Relaxed structures: Fe2PtPd

In Fe2PtPd, every Pt atom was replaced by Mn, Co or Ni. Each began in the structure of Fe2PtPd, and the atoms and the lattice relaxed within its symmetry.

Fe2PtPd (Cmmm), spin-polarized, relaxed in BLYP (VASP):
{"group": "Cmmm", "cell": {"a": 5.561, "b": 7.623, "c": 2.778}, "sites": [["Fe", "4e", 0.25, 0.25, 0], ["Pd", "2c", 0, 0.5, 0.5], ["Pt", "2d", 0, 0, 0.5]]}

Fe2PtPd (Cmmm), spin-polarized, relaxed in r2SCAN (our DFT code):
{"group": "Cmmm", "cell": {"a": 5.453, "b": 7.424, "c": 2.728}, "sites": [["Fe", "4e", 0.25, 0.25, 0], ["Pd", "2c", 0, 0.5, 0.5], ["Pt", "2d", 0, 0, 0.5]]}

Fe2PtPd (Cmmm), spin-polarized, relaxed in MS0 (VASP):
{"group": "Cmmm", "cell": {"a": 5.382, "b": 7.444, "c": 2.692}, "sites": [["Fe", "4e", 0.25, 0.25, 0], ["Pd", "2c", 0, 0.5, 0.5], ["Pt", "2d", 0, 0, 0.5]]}

Fe2PtPd (Cmmm), spin-polarized, relaxed in HSE06 (our DFT code):
{"group": "Cmmm", "cell": {"a": 5.523, "b": 7.423, "c": 2.768}, "sites": [["Fe", "4e", 0.25, 0.25, 0], ["Pd", "2c", 0, 0.5, 0.5], ["Pt", "2d", 0, 0, 0.5]]}

Fe2MnPd (Cmmm), spin-polarized, not the ground state, relaxed in BLYP (VASP):
{"group": "Cmmm", "cell": {"a": 5.246, "b": 8.021, "c": 2.702}, "sites": [["Fe", "4e", 0.25, 0.25, 0], ["Mn", "2d", 0, 0, 0.5], ["Pd", "2c", 0, 0.5, 0.5]]}

Fe2MnPd (Cmmm), spin-polarized, not the ground state, relaxed in r2SCAN (our DFT code) (doubtful):
{"group": "Cmmm", "cell": {"a": 5.165, "b": 7.944, "c": 2.669}, "sites": [["Fe", "4e", 0.25, 0.25, 0], ["Mn", "2d", 0, 0, 0.5], ["Pd", "2c", 0, 0.5, 0.5]]}

Fe2MnPd (Cmmm), spin-polarized, not the ground state, relaxed in MS0 (VASP) (doubtful):
{"group": "Cmmm", "cell": {"a": 5.129, "b": 7.882, "c": 2.66}, "sites": [["Fe", "4e", 0.25, 0.25, 0], ["Mn", "2d", 0, 0, 0.5], ["Pd", "2c", 0, 0.5, 0.5]]}

Fe2MnPd (Cmmm), spin-polarized, not the ground state, relaxed in HSE06 (our DFT code) (doubtful):
{"group": "Cmmm", "cell": {"a": 5.179, "b": 8.219, "c": 2.732}, "sites": [["Fe", "4e", 0.25, 0.25, 0], ["Mn", "2d", 0, 0, 0.5], ["Pd", "2c", 0, 0.5, 0.5]]}

Fe2CoPd (Cmmm), spin-polarized, relaxed in PBEsol (our DFT code):
{"group": "Cmmm", "cell": {"a": 5.181, "b": 7.216, "c": 2.588}, "sites": [["Co", "2d", 0, 0, 0.5], ["Fe", "4e", 0.25, 0.25, 0], ["Pd", "2c", 0, 0.5, 0.5]]}

Fe2CoPd (Cmmm), spin-polarized, relaxed in BLYP (VASP):
{"group": "Cmmm", "cell": {"a": 5.363, "b": 7.4, "c": 2.685}, "sites": [["Co", "2d", 0, 0, 0.5], ["Fe", "4e", 0.25, 0.25, 0], ["Pd", "2c", 0, 0.5, 0.5]]}

Fe2CoPd (Cmmm), spin-polarized, relaxed in MS0 (VASP):
{"group": "Cmmm", "cell": {"a": 5.126, "b": 7.554, "c": 2.597}, "sites": [["Co", "2d", 0, 0, 0.5], ["Fe", "4e", 0.25, 0.25, 0], ["Pd", "2c", 0, 0.5, 0.5]]}

Fe2NiPd (Cmmm), spin-polarized, relaxed in BLYP (VASP):
{"group": "Cmmm", "cell": {"a": 5.271, "b": 7.558, "c": 2.674}, "sites": [["Fe", "4e", 0.25, 0.25, 0], ["Ni", "2d", 0, 0, 0.5], ["Pd", "2c", 0, 0.5, 0.5]]}

Fe2NiPd (Cmmm), spin-polarized, relaxed in r2SCAN (our DFT code):
{"group": "Cmmm", "cell": {"a": 5.188, "b": 7.355, "c": 2.626}, "sites": [["Fe", "4e", 0.25, 0.25, 0], ["Ni", "2d", 0, 0, 0.5], ["Pd", "2c", 0, 0.5, 0.5]]}

Fe2NiPd (Cmmm), spin-polarized, relaxed in MS0 (VASP):
{"group": "Cmmm", "cell": {"a": 5.159, "b": 7.338, "c": 2.608}, "sites": [["Fe", "4e", 0.25, 0.25, 0], ["Ni", "2d", 0, 0, 0.5], ["Pd", "2c", 0, 0.5, 0.5]]}

Fe2NiPd (Cmmm), spin-polarized, relaxed in HSE06 (our DFT code):
{"group": "Cmmm", "cell": {"a": 5.303, "b": 7.37, "c": 2.659}, "sites": [["Fe", "4e", 0.25, 0.25, 0], ["Ni", "2d", 0, 0, 0.5], ["Pd", "2c", 0, 0.5, 0.5]]}

Fe2NiPd (Cmmm), held on the lattice of Fe2PtPd, spin-polarized, relaxed in PBEsol (our DFT code):
{"group": "Cmmm", "cell": {"a": 5.357, "b": 7.416, "c": 2.677}, "sites": [["Fe", "4e", 0.25, 0.25, 0], ["Ni", "2d", 0, 0, 0.5], ["Pd", "2c", 0, 0.5, 0.5]]}

Fe2NiPd (Cmmm), held on the lattice of Fe2PtPd, spin-polarized, relaxed in BLYP (VASP):
{"group": "Cmmm", "cell": {"a": 5.561, "b": 7.622, "c": 2.778}, "sites": [["Fe", "4e", 0.25, 0.25, 0], ["Ni", "2d", 0, 0, 0.5], ["Pd", "2c", 0, 0.5, 0.5]]}

Fe2NiPd (Cmmm), held on the lattice of Fe2PtPd, spin-polarized, relaxed in r2SCAN (our DFT code):
{"group": "Cmmm", "cell": {"a": 5.453, "b": 7.424, "c": 2.728}, "sites": [["Fe", "4e", 0.25, 0.25, 0], ["Ni", "2d", 0, 0, 0.5], ["Pd", "2c", 0, 0.5, 0.5]]}

Fe2NiPd (Cmmm), held on the lattice of Fe2PtPd, spin-polarized, relaxed in MS0 (VASP):
{"group": "Cmmm", "cell": {"a": 5.382, "b": 7.444, "c": 2.692}, "sites": [["Fe", "4e", 0.25, 0.25, 0], ["Ni", "2d", 0, 0, 0.5], ["Pd", "2c", 0, 0.5, 0.5]]}

Fe2NiPd (Cmmm), held on the lattice of Fe2PtPd, spin-polarized, relaxed in HSE06 (our DFT code):
{"group": "Cmmm", "cell": {"a": 5.523, "b": 7.424, "c": 2.768}, "sites": [["Fe", "4e", 0.25, 0.25, 0], ["Ni", "2d", 0, 0, 0.5], ["Pd", "2c", 0, 0.5, 0.5]]}
